Relaxed structures: Sr2Ti2Sb2OF2

In Sr2Ti2Sb2OF2, every Sb atom was replaced by P, As or Bi. Each began in the structure of Sr2Ti2Sb2OF2, and the atoms and the lattice relaxed within its symmetry.

Sr2Ti2Sb2OF2 (I4/mmm), relaxed in r2SCAN+rVV10:
{"group": "I4/mmm", "cell": {"a": 4.088, "c": 20.882}, "sites": [["F", "4d", 0, 0.5, 0.25], ["O", "2b", 0, 0, 0.5], ["Sb", "4e", 0, 0, 0.0963], ["Sr", "4e", 0, 0, 0.3164], ["Ti", "4c", 0, 0.5, 0]]}

Sr2Ti2P2OF2 (I4/mmm), relaxed in PBEsol:
{"group": "I4/mmm", "cell": {"a": 3.971, "c": 18.913}, "sites": [["F", "4d", 0, 0.5, 0.25], ["O", "2b", 0, 0, 0.5], ["P", "4e", 0, 0, 0.089], ["Sr", "4e", 0, 0, 0.3253], ["Ti", "4c", 0, 0.5, 0]]}

Sr2Ti2P2OF2 (I4/mmm), relaxed in r2SCAN+rVV10:
{"group": "I4/mmm", "cell": {"a": 3.991, "c": 18.994}, "sites": [["F", "4d", 0, 0.5, 0.25], ["O", "2b", 0, 0, 0.5], ["P", "4e", 0, 0, 0.0893], ["Sr", "4e", 0, 0, 0.325], ["Ti", "4c", 0, 0.5, 0]]}

Sr2Ti2As2OF2 (I4/mmm), relaxed in r2SCAN+rVV10:
{"group": "I4/mmm", "cell": {"a": 4.025, "c": 19.389}, "sites": [["As", "4e", 0, 0, 0.0925], ["F", "4d", 0, 0.5, 0.25], ["O", "2b", 0, 0, 0.5], ["Sr", "4e", 0, 0, 0.3228], ["Ti", "4c", 0, 0.5, 0]]}

Sr2Ti2Bi2OF2 (I4/mmm), relaxed in r2SCAN+rVV10:
{"group": "I4/mmm", "cell": {"a": 4.092, "c": 21.49}, "sites": [["Bi", "4e", 0, 0, 0.0982], ["F", "4d", 0, 0.5, 0.25], ["O", "2b", 0, 0, 0.5], ["Sr", "4e", 0, 0, 0.3145], ["Ti", "4c", 0, 0.5, 0]]}

Sr2Ti2As2OF2 (I4/mmm), held on the lattice of Sr2Ti2Sb2OF2, relaxed in r2SCAN:
{"group": "I4/mmm", "cell": {"a": 4.098, "c": 21.071}, "sites": [["As", "4e", 0, 0, 0.0869], ["F", "4d", 0, 0.5, 0.25], ["O", "2b", 0, 0, 0.5], ["Sr", "4e", 0, 0, 0.3213], ["Ti", "4c", 0, 0.5, 0]]}

Sr2Ti2As2OF2 (I4/mmm), held on the lattice of Sr2Ti2Sb2OF2, relaxed in PBEsol:
{"group": "I4/mmm", "cell": {"a": 4.054, "c": 20.943}, "sites": [["As", "4e", 0, 0, 0.0872], ["F", "4d", 0, 0.5, 0.25], ["O", "2b", 0, 0, 0.5], ["Sr", "4e", 0, 0, 0.3214], ["Ti", "4c", 0, 0.5, 0]]}

Sr2Ti2As2OF2 (I4/mmm), held on the lattice of Sr2Ti2Sb2OF2, relaxed in r2SCAN+rVV10:
{"group": "I4/mmm", "cell": {"a": 4.088, "c": 20.883}, "sites": [["As", "4e", 0, 0, 0.0876], ["F", "4d", 0, 0.5, 0.25], ["O", "2b", 0, 0, 0.5], ["Sr", "4e", 0, 0, 0.3214], ["Ti", "4c", 0, 0.5, 0]]}
